Relaxed structures: SnGe13

One point defect at a time was put into SnGe13: Ge vacancy (site 3 of 7); Ge interstitial. The perfect cell has 28 atoms. Its lattice was held, and the atoms relaxed.

SnGe13 (Imm2), relaxed in PBEsol:
{"group": "Imm2", "cell": {"a": 4.059, "b": 28.418, "c": 5.737}, "sites": [["Ge", "2a", 0, 0, 0.781], ["Ge", "4d", 0, 0.0742, 0.001], ["Ge", "4d", 0, 0.1439, 0.7449], ["Ge", "4d", 0, 0.2141, 0.9987], ["Ge", "4d", 0, 0.2843, 0.7459], ["Ge", "4d", 0, 0.3542, 0.9993], ["Ge", "4d", 0, 0.4234, 0.7446], ["Sn", "2b", 0, 0.5, 0.0005]]}

A neutral Ge interstitial in SnGe13 (Imm2), 28-atom cell, relaxed in PBEsol:
29
Lattice="4.0586 0 -5.7367 4.0586 0 5.7367 -2.0293 -14.209 -2.8683" pbc="T T T"
Sn 0.044 -14.129 -5.748
Sn 4.006 -14.137 -5.744
Ge 4.063 -10.067 -5.725
Ge 4.067 -6.25 -5.679
Ge 2.03 -10.113 -4.348
Ge 2.014 -6.181 -4.336
Ge 2.033 -12.074 -2.879
Ge 2.034 -8.15 -2.875
Ge 6.09 -8.102 -2.86
Ge 2.053 -4.201 -2.882
Ge 6.071 -4.176 -2.874
Ge 6.092 -11.928 -2.813
Ge 0.023 -11.981 -1.481
Ge 4.042 -11.96 -1.479
Ge 0.006 -8.141 -1.482
Ge 4.058 -8.078 -1.47
Ge 4.06 -4.119 -1.463
Ge 0.008 -4.314 -1.423
Ge 4.054 -0.002 -1.213
Ge -0.014 -2.135 -0.102
Ge 4.06 -10.029 0.002
Ge 4.061 -6.106 -0.022
Ge 4.051 -2.134 -0.019
Ge 2.034 -10.037 1.385
Ge 2.055 -6.148 1.407
Ge 1.966 -2.168 1.356
Ge 6.13 -2.175 1.368
Ge 2.028 -14.039 1.667
Ge 4.039 -2.033 2.998
